Relaxed structures: LaCuO3

In LaCuO3, one La atom in 8 was replaced by Y or Hf. All runs used one cell of 40 atoms, in which the atoms and the lattice relaxed.

Y substituting for La in LaCuO3 (R-3c), 1 in 8, relaxed in r2SCAN:
{"group": "R32", "cell": {"a": 10.965, "c": 13.099}, "sites": [["Cu", "6c", 0, 0, 0.2512], ["Cu", "18f", 0.0021, 0.501, 0.2495], ["La", "3a", 0, 0, 0], ["La", "9d", 0, 0.4994, 0], ["La", "9e", 0, 0.4994, 0.5], ["O", "9d", 0, 0.2253, 0], ["O", "9d", 0, 0.7234, 0], ["O", "9e", 0, 0.2779, 0.5], ["O", "9e", 0, 0.7871, 0.5], ["O", "18f", 0.0562, 0.1635, 0.6634], ["O", "18f", 0.0577, 0.89, 0.1673], ["Y", "3b", 0, 0, 0.5]]}

Y substituting for La in LaCuO3 (R-3c), 1 in 8, relaxed in PBEsol:
{"group": "R32", "cell": {"a": 10.936, "c": 12.965}, "sites": [["Cu", "6c", 0, 0, 0.2511], ["Cu", "18f", 0.0019, 0.501, 0.2494], ["La", "3a", 0, 0, 0], ["La", "9d", 0, 0.4993, 0], ["La", "9e", 0, 0.4997, 0.5], ["O", "9d", 0, 0.2235, 0], ["O", "9d", 0, 0.7217, 0], ["O", "9e", 0, 0.2799, 0.5], ["O", "9e", 0, 0.7887, 0.5], ["O", "18f", 0.0544, 0.1634, 0.6633], ["O", "18f", 0.0559, 0.8883, 0.1672], ["Y", "3b", 0, 0, 0.5]]}

Y substituting for La in LaCuO3 (R-3c), 1 in 8, relaxed in HSE06:
{"group": "R32", "cell": {"a": 10.961, "c": 13.063}, "sites": [["Cu", "6c", 0, 0, 0.2511], ["Cu", "18f", 0.0022, 0.501, 0.2495], ["La", "3a", 0, 0, 0], ["La", "9d", 0, 0.4992, 0], ["La", "9e", 0, 0.4999, 0.5], ["O", "9d", 0, 0.2238, 0], ["O", "9d", 0, 0.7216, 0], ["O", "9e", 0, 0.2795, 0.5], ["O", "9e", 0, 0.789, 0.5], ["O", "18f", 0.0558, 0.1647, 0.6635], ["O", "18f", 0.0569, 0.8881, 0.1669], ["Y", "3b", 0, 0, 0.5]]}

Hf substituting for La in LaCuO3 (R-3c), 1 in 8, relaxed in r2SCAN:
40
Lattice="-5.4541 3.1762 -4.4906 5.4147 3.1542 -4.457 -0.0005 -6.2806 -4.4367" pbc="T T T"
Cu -2.701 -1.505 -11.145
Cu 2.609 -1.52 -11.104
Hf -0.213 0.26 -10.35
O -1.049 -1.731 -10.026
O 1.855 0.001 -9.976
O 1.162 2.516 -9.754
Cu -5.441 -3.081 -8.918
Cu -0.021 -3.103 -8.894
Cu -2.699 1.604 -8.949
Cu 2.611 1.575 -8.919
O -1.046 0.62 -8.36
La -2.633 -1.423 -7.963
La 2.626 -1.448 -7.926
O -1.557 -3.607 -7.77
O -2.355 3.186 -7.823
O 1.156 5.233 -7.826
O 4.022 -3.523 -7.611
O -5.091 -1.656 -7.636
O 0.269 -1.653 -7.642
O -3.936 0.915 -7.597
La 0.036 3.059 -7.643
O 1.506 0.929 -7.44
Cu -5.441 0.029 -6.72
Cu -0.018 0.015 -6.695
O 4.026 -1.06 -5.864
O -1.553 -0.88 -5.838
La -0.012 -3.054 -5.66
O 2.382 -3.12 -5.565
O -0.43 1.629 -5.62
O 5.113 1.636 -5.63
O 1.506 3.578 -5.564
O -3.935 3.729 -5.604
O -1.292 -5.136 -5.499
La -2.839 1.493 -5.427
La 2.706 1.503 -5.442
O 1.244 -0.633 -5.29
O -1.293 -2.513 -3.641
O 1.243 2.067 -3.374
O -2.443 0.022 -3.348
La -0.004 -0.055 -3.242

Hf substituting for La in LaCuO3 (R-3c), 1 in 8, relaxed in PBEsol:
40
Lattice="-5.4212 3.1625 -4.4743 5.3873 3.1426 -4.4457 0.0003 -6.2404 -4.4124" pbc="T T T"
Cu -2.678 -1.486 -11.103
Cu 2.602 -1.497 -11.056
Hf -0.187 0.284 -10.322
O -1.025 -1.705 -9.99
O 1.872 0.003 -9.923
O 1.129 2.485 -9.714
Cu -0.022 -3.076 -8.861
Cu -2.678 1.609 -8.914
Cu 2.601 1.569 -8.888
O -1.025 0.634 -8.337
La -2.602 -1.388 -7.957
La 2.613 -1.428 -7.901
O -2.321 3.193 -7.818
O 1.128 5.218 -7.781
O -1.558 -3.569 -7.732
O 3.991 -3.475 -7.575
O -5.04 -1.634 -7.609
O 0.268 -1.632 -7.612
La 0.048 3.037 -7.596
O -3.892 0.932 -7.546
O 1.514 0.93 -7.396
Cu -0.023 0.026 -6.667
O 3.991 -1.052 -5.863
O -1.558 -0.872 -5.827
La -0.024 -3.019 -5.65
O -0.45 1.628 -5.604
O 5.085 1.635 -5.613
O -3.893 3.691 -5.596
O -1.267 -5.1 -5.472
O 2.349 -3.101 -5.534
O 1.515 3.552 -5.543
La -2.833 1.472 -5.383
La 2.698 1.488 -5.405
O 1.223 -0.621 -5.257
Cu 0.012 -6.214 -4.409
O -1.267 -2.493 -3.629
O 1.222 2.053 -3.368
O -2.428 0.027 -3.339
La 0 -0.061 -3.214
Cu 0.012 -3.123 -2.224
